Relaxed structures: W3MoSe4Te4

In W3MoSe4Te4, every W atom was replaced by Ti or Sn. Each began in the structure of W3MoSe4Te4, and the atoms and the lattice relaxed within its symmetry.

W3MoSe4Te4 (P3m1), relaxed in rev-vdW-DF2 (VASP):
{"group": "P3m1", "cell": {"a": 3.416, "c": 27.181}, "sites": [["Mo", "1b", "1/3", "2/3", 0.6261], ["Se", "1b", "1/3", "2/3", 0.8163], ["Se", "1b", "1/3", "2/3", 0.9375], ["Se", "1c", "2/3", "1/3", 0.0531], ["Se", "1c", "2/3", "1/3", 0.5663], ["Te", "1b", "1/3", "2/3", 0.3089], ["Te", "1b", "1/3", "2/3", 0.4466], ["Te", "1c", "2/3", "1/3", 0.1824], ["Te", "1c", "2/3", "1/3", 0.695], ["W", "1b", "1/3", "2/3", 0.1132], ["W", "1c", "2/3", "1/3", 0.3777], ["W", "1c", "2/3", "1/3", 0.8769]]}

Sn3MoSe4Te4 (P3m1), unstable to distortion according to a learned potential, relaxed in rev-vdW-DF2 (VASP):
{"group": "P3m1", "cell": {"a": 3.768, "c": 26.008}, "sites": [["Mo", "1b", "1/3", "2/3", 0.6304], ["Se", "1b", "1/3", "2/3", 0.8092], ["Se", "1b", "1/3", "2/3", 0.9439], ["Se", "1c", "2/3", "1/3", 0.0408], ["Se", "1c", "2/3", "1/3", 0.5733], ["Sn", "1b", "1/3", "2/3", 0.1045], ["Sn", "1c", "2/3", "1/3", 0.3816], ["Sn", "1c", "2/3", "1/3", 0.8763], ["Te", "1b", "1/3", "2/3", 0.2847], ["Te", "1b", "1/3", "2/3", 0.4575], ["Te", "1c", "2/3", "1/3", 0.1994], ["Te", "1c", "2/3", "1/3", 0.6984]]}

Ti3MoSe4Te4 (P3m1), held on the lattice of W3MoSe4Te4, relaxed in rev-vdW-DF2 (VASP):
{"group": "P3m1", "cell": {"a": 3.416, "c": 27.179}, "sites": [["Mo", "1b", "1/3", "2/3", 0.6284], ["Se", "1b", "1/3", "2/3", 0.816], ["Se", "1b", "1/3", "2/3", 0.936], ["Se", "1c", "2/3", "1/3", 0.0503], ["Se", "1c", "2/3", "1/3", 0.569], ["Te", "1b", "1/3", "2/3", 0.3087], ["Te", "1b", "1/3", "2/3", 0.4502], ["Te", "1c", "2/3", "1/3", 0.1803], ["Te", "1c", "2/3", "1/3", 0.6977], ["Ti", "1b", "1/3", "2/3", 0.1073], ["Ti", "1c", "2/3", "1/3", 0.3797], ["Ti", "1c", "2/3", "1/3", 0.8762]]}
